Relaxed structures: BiSb3SeTe5

In BiSb3SeTe5, every Sb atom was replaced by Sc or Ga. Each began in the structure of BiSb3SeTe5, and the atoms and the lattice relaxed within its symmetry.

BiSb3SeTe5 (Cm), relaxed in r2SCAN+rVV10 (our DFT code):
{"group": "Cm", "cell": {"a": 20.774, "b": 4.267, "c": 7.39, "beta": 96.73}, "sites": [["Bi", "2a", 0.4079, 0.5, 0.2929], ["Sb", "2a", 0.0879, 0.5, 0.1881], ["Sb", "2a", 0.0968, 0, 0.7029], ["Sb", "2a", 0.4079, 0, 0.8117], ["Se", "2a", 0.0007, 0, 0.001], ["Te", "2a", 0.002, 0.5, 0.5046], ["Te", "2a", 0.1717, 0, 0.3865], ["Te", "2a", 0.1781, 0.5, 0.8948], ["Te", "2a", 0.3198, 0, 0.0994], ["Te", "2a", 0.3272, 0.5, 0.6181]]}

BiSb3SeTe5 (Cm), relaxed in SCAN+rVV10 (VASP):
{"group": "Cm", "cell": {"a": 20.471, "b": 4.27, "c": 7.392, "beta": 96.87}, "sites": [["Bi", "2a", 0.095, 0, 0.7056], ["Sb", "2a", 0.091, 0.5, 0.1883], ["Sb", "2a", 0.4037, 0.5, 0.296], ["Sb", "2a", 0.4099, 0, 0.8111], ["Se", "2a", 0.4988, 0.5, 0.0015], ["Te", "2a", 0.175, 0, 0.3819], ["Te", "2a", 0.1832, 0.5, 0.9025], ["Te", "2a", 0.3194, 0, 0.1049], ["Te", "2a", 0.3256, 0.5, 0.6118], ["Te", "2a", 0.4984, 0, 0.4965]]}

BiSb3SeTe5 (Cm), relaxed in LDA (CP2K):
{"group": "Cm", "cell": {"a": 19.913, "b": 4.253, "c": 7.361, "beta": 96.96}, "sites": [["Bi", "2a", 0.0957, 0, 0.7072], ["Sb", "2a", 0.0929, 0.5, 0.1888], ["Sb", "2a", 0.4025, 0.5, 0.2948], ["Sb", "2a", 0.4085, 0, 0.8111], ["Se", "2a", 0.499, 0.5, 0.0015], ["Te", "2a", 0.1785, 0, 0.3843], ["Te", "2a", 0.1862, 0.5, 0.9018], ["Te", "2a", 0.3164, 0, 0.104], ["Te", "2a", 0.3221, 0.5, 0.6109], ["Te", "2a", 0.4982, 0, 0.4956]]}

Sc3BiSeTe5 (Cm), relaxed in r2SCAN+rVV10 (our DFT code):
{"group": "Cm", "cell": {"a": 20.527, "b": 4.113, "c": 7.212, "beta": 96.24}, "sites": [["Bi", "2a", 0.1039, 0, 0.6996], ["Sc", "2a", 0.0772, 0.5, 0.1864], ["Sc", "2a", 0.408, 0.5, 0.2953], ["Sc", "2a", 0.4103, 0, 0.8121], ["Se", "2a", 0.4949, 0.5, 0.0105], ["Te", "2a", 0.1654, 0, 0.3562], ["Te", "2a", 0.1783, 0.5, 0.9225], ["Te", "2a", 0.3314, 0, 0.1093], ["Te", "2a", 0.3359, 0.5, 0.6159], ["Te", "2a", 0.4945, 0, 0.4923]]}

Sc3BiSeTe5 (Cm), relaxed in rVV10 (our DFT code):
{"group": "Cm", "cell": {"a": 20.548, "b": 4.164, "c": 7.299, "beta": 96.26}, "sites": [["Bi", "2a", 0.1054, 0, 0.7012], ["Sc", "2a", 0.0778, 0.5, 0.1868], ["Sc", "2a", 0.4071, 0.5, 0.2948], ["Sc", "2a", 0.4091, 0, 0.811], ["Se", "2a", 0.4945, 0.5, 0.0101], ["Te", "2a", 0.1672, 0, 0.3546], ["Te", "2a", 0.1809, 0.5, 0.9261], ["Te", "2a", 0.33, 0, 0.1091], ["Te", "2a", 0.334, 0.5, 0.6148], ["Te", "2a", 0.4939, 0, 0.4916]]}

Sc3BiSeTe5 (Cm), relaxed in LDA (CP2K):
{"group": "Cm", "cell": {"a": 20.022, "b": 4.04, "c": 7.086, "beta": 96.21}, "sites": [["Bi", "2a", 0.1054, 0, 0.7016], ["Sc", "2a", 0.0766, 0.5, 0.1852], ["Sc", "2a", 0.4078, 0.5, 0.295], ["Sc", "2a", 0.4099, 0, 0.8127], ["Se", "2a", 0.4941, 0.5, 0.0072], ["Te", "2a", 0.1671, 0, 0.3525], ["Te", "2a", 0.1819, 0.5, 0.928], ["Te", "2a", 0.3293, 0, 0.1099], ["Te", "2a", 0.3338, 0.5, 0.6144], ["Te", "2a", 0.4942, 0, 0.4936]]}

Ga3BiSeTe5 (Cm), relaxed in rVV10 (our DFT code):
{"group": "Cm", "cell": {"a": 21.309, "b": 4.235, "c": 7.04, "beta": 90.71}, "sites": [["Bi", "2a", 0.0804, 0, 0.7164], ["Ga", "2a", 0.1316, 0.5, 0.2866], ["Ga", "2a", 0.372, 0.5, 0.2159], ["Ga", "2a", 0.4091, 0, 0.8129], ["Se", "2a", 0.468, 0.5, 0.0058], ["Te", "2a", 0.0164, 0.5, 0.4265], ["Te", "2a", 0.1645, 0.5, 0.9269], ["Te", "2a", 0.193, 0, 0.4568], ["Te", "2a", 0.3086, 0, 0.0656], ["Te", "2a", 0.3564, 0.5, 0.5865]]}

Ga3BiSeTe5 (Cm), relaxed in LDA (CP2K):
{"group": "Cm", "cell": {"a": 20.712, "b": 4.106, "c": 6.843, "beta": 90.57}, "sites": [["Bi", "2a", 0.4201, 0.5, 0.2845], ["Ga", "2a", 0.0895, 0.5, 0.1862], ["Ga", "2a", 0.1263, 0, 0.7794], ["Ga", "2a", 0.3701, 0, 0.7169], ["Se", "2a", 0.0314, 0, 0.9954], ["Te", "2a", 0.1441, 0, 0.4079], ["Te", "2a", 0.1901, 0.5, 0.9312], ["Te", "2a", 0.3079, 0.5, 0.5485], ["Te", "2a", 0.3348, 0, 0.0766], ["Te", "2a", 0.4858, 0, 0.5734]]}

Ga3BiSeTe5 (Cm), held on the lattice of BiSb3SeTe5, relaxed in r2SCAN+rVV10 (our DFT code):
{"group": "Cm", "cell": {"a": 20.775, "b": 4.268, "c": 7.389, "beta": 96.74}, "sites": [["Bi", "2a", 0.0718, 0, 0.6702], ["Ga", "2a", 0.1316, 0.5, 0.2635], ["Ga", "2a", 0.3726, 0.5, 0.2333], ["Ga", "2a", 0.4047, 0, 0.8652], ["Se", "2a", 0.4624, 0.5, 0.0346], ["Te", "2a", 0.0184, 0.5, 0.3829], ["Te", "2a", 0.1518, 0.5, 0.922], ["Te", "2a", 0.188, 0, 0.4512], ["Te", "2a", 0.3069, 0, 0.0809], ["Te", "2a", 0.3918, 0.5, 0.5961]]}

Ga3BiSeTe5 (Cm), held on the lattice of BiSb3SeTe5, relaxed in rVV10 (our DFT code):
{"group": "Cm", "cell": {"a": 20.553, "b": 4.369, "c": 7.565, "beta": 96.97}, "sites": [["Bi", "2a", 0.0709, 0, 0.6657], ["Ga", "2a", 0.1353, 0.5, 0.2606], ["Ga", "2a", 0.3687, 0.5, 0.2369], ["Ga", "2a", 0.4035, 0, 0.8719], ["Se", "2a", 0.4635, 0.5, 0.041], ["Te", "2a", 0.0179, 0.5, 0.3773], ["Te", "2a", 0.1535, 0.5, 0.916], ["Te", "2a", 0.1934, 0, 0.4483], ["Te", "2a", 0.3007, 0, 0.0829], ["Te", "2a", 0.3927, 0.5, 0.5993]]}

Ga3BiSeTe5 (Cm), held on the lattice of BiSb3SeTe5, relaxed in LDA (CP2K):
{"group": "Cm", "cell": {"a": 19.915, "b": 4.253, "c": 7.36, "beta": 96.97}, "sites": [["Bi", "2a", 0.4312, 0.5, 0.3369], ["Ga", "2a", 0.0949, 0.5, 0.1236], ["Ga", "2a", 0.1298, 0, 0.7589], ["Ga", "2a", 0.3662, 0, 0.7454], ["Se", "2a", 0.0354, 0, 0.9541], ["Te", "2a", 0.1061, 0, 0.3937], ["Te", "2a", 0.1982, 0.5, 0.9128], ["Te", "2a", 0.3082, 0.5, 0.5592], ["Te", "2a", 0.3459, 0, 0.0891], ["Te", "2a", 0.4842, 0, 0.6264]]}
